Relaxed structures: AlBN2

Hydrostatic pressure was applied to AlBN2. The atoms and the lattice relaxed at each pressure.

AlBN2 (P3m1), at 5 GPa, relaxed in PBE (VASP):
{"group": "P3m1", "cell": {"a": 2.839, "c": 9.342}, "sites": [["Al", "1a", 0, 0, 0.0158], ["Al", "1c", "2/3", "1/3", 0.7375], ["B", "1a", 0, 0, 0.4794], ["B", "1c", "2/3", "1/3", 0.2566], ["N", "1a", 0, 0, 0.3137], ["N", "1a", 0, 0, 0.8175], ["N", "1c", "2/3", "1/3", 0.0942], ["N", "1c", "2/3", "1/3", 0.5353]]}

AlBN2 (P3m1), at 10 GPa, relaxed in PBE (VASP):
{"group": "P3m1", "cell": {"a": 2.82, "c": 9.297}, "sites": [["Al", "1a", 0, 0, 0.0155], ["Al", "1c", "2/3", "1/3", 0.7371], ["B", "1a", 0, 0, 0.4797], ["B", "1c", "2/3", "1/3", 0.2569], ["N", "1a", 0, 0, 0.3138], ["N", "1a", 0, 0, 0.8175], ["N", "1c", "2/3", "1/3", 0.0944], ["N", "1c", "2/3", "1/3", 0.5352]]}

AlBN2 (P3m1), at 20 GPa, relaxed in PBE (VASP):
{"group": "P3m1", "cell": {"a": 2.786, "c": 9.215}, "sites": [["Al", "1a", 0, 0, 0.015], ["Al", "1c", "2/3", "1/3", 0.7365], ["B", "1a", 0, 0, 0.48], ["B", "1c", "2/3", "1/3", 0.2574], ["N", "1a", 0, 0, 0.3138], ["N", "1a", 0, 0, 0.8176], ["N", "1c", "2/3", "1/3", 0.0947], ["N", "1c", "2/3", "1/3", 0.535]]}
